Relaxed structures: TiRhAs

One point defect at a time was put into TiRhAs: As vacancy (next to 6 Rh and 3 Ti); Rh vacancy. The perfect cell has 27 atoms. Its lattice was held, and the atoms relaxed.

TiRhAs (P31m), relaxed in r2SCAN+SOC:
{"group": "P31m", "cell": {"a": 6.468, "c": 3.73}, "sites": [["As", "1a", 0, 0, 0.0006], ["As", "2b", "1/3", "2/3", 0.4994], ["Rh", "3c", 0, 0.7401, 0.5006], ["Ti", "3c", 0, 0.4105, 0.9995]]}

A neutral As vacancy (next to 6 Rh and 3 Ti) in TiRhAs (P31m), 27-atom cell, relaxed in r2SCAN:
{"group": "R3m", "cell": {"a": 11.202, "c": 11.189}, "sites": [["As", "3a", 0, 0, 0.3196], ["As", "3a", 0, 0, 0.6796], ["As", "18c", 0.001, 0.3343, 0.4997], ["Rh", "9b", 0.0809, 0.1618, 0.8662], ["Rh", "9b", 0.0834, 0.1669, 0.1356], ["Rh", "9b", 0.0864, 0.1728, 0.4998], ["Ti", "9b", 0.1961, 0.3923, 0.3286], ["Ti", "9b", 0.1987, 0.3974, 0.9998], ["Ti", "9b", 0.1997, 0.3994, 0.6708]]}

A neutral As vacancy (next to 6 Rh and 3 Ti) in TiRhAs (P31m), 27-atom cell, relaxed in PBEsol:
{"group": "R3m", "cell": {"a": 11.13, "c": 11.116}, "sites": [["As", "3a", 0, 0, 0.3185], ["As", "3a", 0, 0, 0.6803], ["As", "18c", 0.0009, 0.3338, 0.4997], ["Rh", "9b", 0.081, 0.162, 0.8656], ["Rh", "9b", 0.0832, 0.1665, 0.1356], ["Rh", "9b", 0.0851, 0.1702, 0.5], ["Ti", "9b", 0.1956, 0.3911, 0.3296], ["Ti", "9b", 0.198, 0.396, 0.6714], ["Ti", "9b", 0.1988, 0.3977, 0.9987]]}

A neutral As vacancy (next to 6 Rh and 3 Ti) in TiRhAs (P31m), 27-atom cell, relaxed in r2SCAN+SOC:
{"group": "R3m", "cell": {"a": 11.202, "c": 11.189}, "sites": [["As", "3a", 0, 0, 0.3197], ["As", "3a", 0, 0, 0.6794], ["As", "18c", 0.0001, 0.3323, 0.8331], ["Rh", "9b", 0.0808, 0.1617, 0.8663], ["Rh", "9b", 0.0835, 0.1669, 0.1355], ["Rh", "9b", 0.0865, 0.173, 0.4997], ["Ti", "9b", 0.1962, 0.3923, 0.3284], ["Ti", "9b", 0.1987, 0.3975, 0], ["Ti", "9b", 0.1997, 0.3994, 0.6708]]}

A neutral Rh vacancy in TiRhAs (P31m), 27-atom cell, relaxed in r2SCAN:
26
Lattice="6.4674 0 3.7297 -3.2337 5.6009 3.7297 -3.2337 -5.6009 3.7297" pbc="T T T"
Rh -1.654 0 2.148
As 0.33 0 3.584
Ti 2.9 0 3.645
As 5.844 0 3.608
Ti -1.245 -2.202 3.727
Ti -1.245 2.202 3.727
Rh -2.343 -4.193 5.2
Rh -2.343 4.193 5.2
As 0.11 -3.791 5.54
As 0.11 3.791 5.54
As -3.199 -1.908 5.582
As 3.196 -1.863 5.639
Rh 0.787 -1.429 5.572
Rh 0.787 1.429 5.572
As -3.199 1.908 5.582
As 3.196 1.863 5.639
Rh -1.703 0 5.73
Ti -1.318 -2.329 7.412
Ti -3.807 0 7.439
Ti -1.318 2.329 7.412
Ti 1.803 -3.196 7.511
Ti 2.57 0 7.539
Ti 1.803 3.196 7.511
As -0.089 0 7.635
Rh 0.848 -1.421 9.61
Rh 0.848 1.421 9.61

A neutral Rh vacancy in TiRhAs (P31m), 27-atom cell, relaxed in PBEsol:
26
Lattice="6.4259 0 3.7054 -3.213 5.565 3.7054 -3.213 -5.565 3.7054" pbc="T T T"
Rh -1.64 0 2.099
As 0.314 0 3.555
Ti 2.881 0 3.612
As 5.777 0 3.555
Ti -1.231 -2.188 3.7
Ti -1.231 2.188 3.7
Rh -2.335 -4.171 5.164
Rh -2.335 4.171 5.164
As 0.121 -3.771 5.496
As -3.177 -1.891 5.548
Rh 0.782 -1.404 5.547
Rh 0.782 1.404 5.547
As -3.177 1.891 5.548
As 0.121 3.771 5.496
As 3.175 -1.846 5.618
As 3.175 1.846 5.618
Rh -1.664 0 5.681
Ti -1.307 -2.344 7.356
Ti -3.753 0 7.399
Ti -1.307 2.344 7.356
Ti 1.78 -3.166 7.477
Ti 2.552 0 7.506
Ti 1.78 3.166 7.477
As -0.09 0 7.599
Rh 0.831 -1.405 9.55
Rh 0.831 1.405 9.55

A neutral Rh vacancy in TiRhAs (P31m), 27-atom cell, relaxed in r2SCAN+SOC:
26
Lattice="6.4675 0 3.7295 -3.2338 5.6011 3.7295 -3.2338 -5.6011 3.7295" pbc="T T T"
Rh -1.657 0 2.149
As 0.33 0 3.583
Ti 2.9 0 3.646
As 5.844 0 3.608
Ti -1.244 -2.201 3.726
Ti -1.244 2.201 3.726
Rh -2.343 -4.193 5.199
Rh -2.343 4.193 5.199
As 0.11 -3.792 5.54
As 0.11 3.792 5.54
As -3.199 -1.909 5.582
As 3.196 -1.864 5.639
Rh 0.788 -1.43 5.571
Rh 0.788 1.43 5.571
As -3.199 1.909 5.582
As 3.196 1.864 5.639
Rh -1.704 0 5.728
Ti -1.317 -2.328 7.412
Ti -3.803 0 7.44
Ti -1.317 2.328 7.412
Ti 1.803 -3.197 7.512
Ti 2.569 0 7.539
Ti 1.803 3.197 7.512
As -0.091 0 7.635
Rh 0.849 -1.421 9.611
Rh 0.849 1.421 9.611
